Relaxed structures: SrB2S4

Biaxial strain was applied to SrB2S4 in the (0001) plane. Positive strain is tensile. The atoms and the rest of the lattice relaxed, so that the only stress is the imposed one.

SrB2S4 (R-3), relaxed in HSE06 (VASP):
{"group": "R-3", "cell": {"a": 8.665, "c": 22.196}, "sites": [["B", "18f", 0.0324, 0.8173, 0.5809], ["S", "18f", 0.0344, 0.8044, 0.4156], ["S", "18f", 0.0441, 0.763, 0.9074], ["Sr", "3a", 0, 0, 0], ["Sr", "6c", 0, 0, 0.191]]}

SrB2S4 (R-3), +1% biaxial strain in the (0001) plane, relaxed in HSE06 (VASP):
{"group": "R-3", "cell": {"a": 8.752, "c": 22.028}, "sites": [["B", "18f", 0.0325, 0.2135, 0.5809], ["S", "18f", 0.0345, 0.2281, 0.4156], ["S", "18f", 0.0405, 0.2803, 0.9074], ["Sr", "3a", 0, 0, 0], ["Sr", "6c", 0, 0, 0.1912]]}

SrB2S4 (R-3), +1% biaxial strain in the (0001) plane, relaxed in PBEsol (GPAW):
{"group": "R-3", "cell": {"a": 8.683, "c": 21.156}, "sites": [["B", "18f", 0.0335, 0.8176, 0.5811], ["S", "18f", 0.0356, 0.8044, 0.4148], ["S", "18f", 0.0445, 0.7641, 0.9067], ["Sr", "3a", 0, 0, 0], ["Sr", "6c", 0, 0, 0.195]]}

SrB2S4 (R-3), +1% biaxial strain in the (0001) plane, relaxed in r2SCAN (VASP):
{"group": "R-3", "cell": {"a": 8.772, "c": 21.599}, "sites": [["B", "18f", 0.033, 0.2142, 0.5817], ["S", "18f", 0.035, 0.2283, 0.4143], ["S", "18f", 0.0401, 0.2797, 0.9072], ["Sr", "3a", 0, 0, 0], ["Sr", "6c", 0, 0, 0.1943]]}

SrB2S4 (R-3), +2% biaxial strain in the (0001) plane, relaxed in HSE06 (VASP):
{"group": "R-3", "cell": {"a": 8.838, "c": 21.875}, "sites": [["B", "18f", 0.0329, 0.2122, 0.5809], ["S", "18f", 0.0349, 0.2263, 0.4155], ["S", "18f", 0.0365, 0.279, 0.9073], ["Sr", "3a", 0, 0, 0], ["Sr", "6c", 0, 0, 0.1914]]}

SrB2S4 (R-3), +2% biaxial strain in the (0001) plane, relaxed in PBEsol (GPAW):
{"group": "R-3", "cell": {"a": 8.769, "c": 20.959}, "sites": [["B", "18f", 0.0336, 0.8192, 0.5812], ["S", "18f", 0.0357, 0.8064, 0.4145], ["S", "18f", 0.0408, 0.7612, 0.9066], ["Sr", "3a", 0, 0, 0], ["Sr", "6c", 0, 0, 0.1956]]}

SrB2S4 (R-3), +2% biaxial strain in the (0001) plane, relaxed in r2SCAN (VASP):
{"group": "R-3", "cell": {"a": 8.859, "c": 21.425}, "sites": [["B", "18f", 0.0333, 0.8205, 0.5818], ["S", "18f", 0.0352, 0.8088, 0.4141], ["S", "18f", 0.0363, 0.7577, 0.9071], ["Sr", "3a", 0, 0, 0], ["Sr", "6c", 0, 0, 0.1947]]}

SrB2S4 (R-3), +3% biaxial strain in the (0001) plane, relaxed in HSE06 (VASP):
{"group": "R-3", "cell": {"a": 8.925, "c": 21.734}, "sites": [["B", "18f", 0.0337, 0.8228, 0.5809], ["S", "18f", 0.0322, 0.755, 0.9072], ["S", "18f", 0.0357, 0.811, 0.4154], ["Sr", "3a", 0, 0, 0], ["Sr", "6c", 0, 0, 0.1914]]}

SrB2S4 (R-3), +3% biaxial strain in the (0001) plane, relaxed in PBEsol (GPAW):
{"group": "R-3", "cell": {"a": 8.855, "c": 20.767}, "sites": [["B", "18f", 0.034, 0.821, 0.5814], ["S", "18f", 0.036, 0.8086, 0.4142], ["S", "18f", 0.0368, 0.7584, 0.9065], ["Sr", "3a", 0, 0, 0], ["Sr", "6c", 0, 0, 0.1962]]}

SrB2S4 (R-3), +3% biaxial strain in the (0001) plane, relaxed in r2SCAN (VASP):
{"group": "R-3", "cell": {"a": 8.946, "c": 21.26}, "sites": [["B", "18f", 0.0339, 0.8224, 0.5819], ["S", "18f", 0.0322, 0.7551, 0.907], ["S", "18f", 0.0358, 0.8111, 0.4139], ["Sr", "3a", 0, 0, 0], ["Sr", "6c", 0, 0, 0.1951]]}

SrB2S4 (R-3), +3% biaxial strain in the (0001) plane, other dimensions held, relaxed in HSE06 (VASP):
{"group": "R-3", "cell": {"a": 8.925, "c": 22.195}, "sites": [["B", "18f", 0.034, 0.2112, 0.58], ["S", "18f", 0.032, 0.2762, 0.9072], ["S", "18f", 0.036, 0.2249, 0.4167], ["Sr", "3a", 0, 0, 0], ["Sr", "6c", 0, 0, 0.1893]]}

SrB2S4 (R-3), +3% biaxial strain in the (0001) plane, other dimensions held, relaxed in PBEsol (GPAW):
{"group": "R-3", "cell": {"a": 8.855, "c": 21.357}, "sites": [["B", "18f", 0.0341, 0.8209, 0.5801], ["S", "18f", 0.0362, 0.8086, 0.4162], ["S", "18f", 0.037, 0.7593, 0.9066], ["Sr", "3a", 0, 0, 0], ["Sr", "6c", 0, 0, 0.1931]]}

SrB2S4 (R-3), +3% biaxial strain in the (0001) plane, other dimensions held, relaxed in r2SCAN (VASP):
{"group": "R-3", "cell": {"a": 8.946, "c": 21.783}, "sites": [["B", "18f", 0.034, 0.8223, 0.5808], ["S", "18f", 0.0324, 0.7558, 0.9071], ["S", "18f", 0.0359, 0.811, 0.4156], ["Sr", "3a", 0, 0, 0], ["Sr", "6c", 0, 0, 0.1924]]}
